Relaxed structures: Ge2SiN4

In Ge2SiN4, one Si atom in 4 (6-fold site) was replaced by Al, Ga or In. All runs used one cell of 28 atoms, in which the atoms and the lattice relaxed.

Al substituting for Si (6-fold site) in Ge2SiN4 (R3m), 1 in 4, spin-polarized, relaxed in PBEsol (VASP):
28
Lattice="-2.8653 -4.9629 0 2.8653 -4.9629 0 -2.8653 -1.6543 9.3461" pbc="T T T"
Ge -1.432 -4.135 0.597
Ge 1.432 -4.135 0.597
Ge 0 -1.655 0.597
N -1.518 -7.494 1.709
N -2.865 -4.963 1.713
N 0 -4.864 1.709
N -1.347 -2.531 1.709
Ge 0 -6.617 2.303
Al 0 -3.309 2.928
Si -2.865 -4.963 3.546
N -1.463 -9.081 4.118
N -2.865 -6.653 4.118
N -1.402 -4.118 4.118
N 0 -6.617 4.191
Ge -1.434 -7.445 5.242
Ge 0 -4.962 5.242
Ge -1.432 -2.482 5.242
N -2.865 -8.271 6.369
N -4.427 -5.864 6.444
N -1.304 -5.864 6.444
N -2.865 -3.16 6.444
Ge -2.865 -4.963 7.015
Si 0 -6.617 7.594
Si -2.865 -8.271 8.161
N -2.865 -10.014 8.719
N -4.375 -7.4 8.719
N -1.356 -7.4 8.719
N -2.865 -4.963 8.876

Ga substituting for Si (6-fold site) in Ge2SiN4 (R3m), 1 in 4, spin-polarized, relaxed in PBEsol (VASP):
28
Lattice="-2.8757 -4.9809 0 2.8757 -4.9809 0 -2.8757 -1.6603 9.3561" pbc="T T T"
Ge -1.44 -4.152 0.579
Ge 1.44 -4.152 0.579
Ge 0 -1.658 0.579
N -1.506 -7.511 1.675
N -2.876 -4.981 1.713
N 0 -4.902 1.675
N -1.37 -2.53 1.675
Ge 0 -6.641 2.316
Ga 0 -3.321 2.929
Si -2.876 -4.981 3.54
N -1.449 -9.125 4.158
N -2.876 -6.654 4.158
N 0 -6.641 4.202
N -1.427 -4.144 4.158
Ge -1.436 -7.47 5.265
Ge 0 -4.983 5.265
Ge -1.439 -2.49 5.265
N -2.876 -8.301 6.375
N -4.443 -5.886 6.455
N -1.308 -5.886 6.455
N -2.876 -3.171 6.455
Ge -2.876 -4.981 7.025
Si 0 -6.641 7.601
Si -2.876 -8.301 8.167
N -2.876 -10.052 8.724
N -4.392 -7.426 8.724
N -1.36 -7.426 8.724
N -2.876 -4.981 8.886

In substituting for Si (6-fold site) in Ge2SiN4 (R3m), 1 in 4, spin-polarized, relaxed in PBEsol (VASP):
28
Lattice="-2.8946 -5.0136 0 2.8946 -5.0136 0 -2.8946 -1.6712 9.4713" pbc="T T T"
Ge -1.457 -4.184 0.545
Ge 1.457 -4.184 0.545
Ge 0 -1.659 0.545
N -1.472 -7.535 1.6
N 0 -4.985 1.6
N -1.423 -2.521 1.6
N -2.895 -5.014 1.747
Ge 0 -6.685 2.325
In 0 -3.342 2.972
Si -2.895 -5.014 3.615
N -1.417 -9.209 4.299
N 0 -6.685 4.251
N -2.895 -6.65 4.299
N -1.478 -4.195 4.299
Ge -1.436 -7.514 5.371
Ge 0 -5.027 5.371
Ge -1.459 -2.5 5.371
N -2.895 -8.356 6.465
N -4.479 -5.928 6.551
N -1.31 -5.928 6.551
N -2.895 -3.184 6.551
Ge -2.895 -5.014 7.11
Si 0 -6.685 7.694
Si -2.895 -8.356 8.266
N -2.895 -10.128 8.813
N -4.429 -7.47 8.813
N -1.36 -7.47 8.813
N -2.895 -5.014 8.981
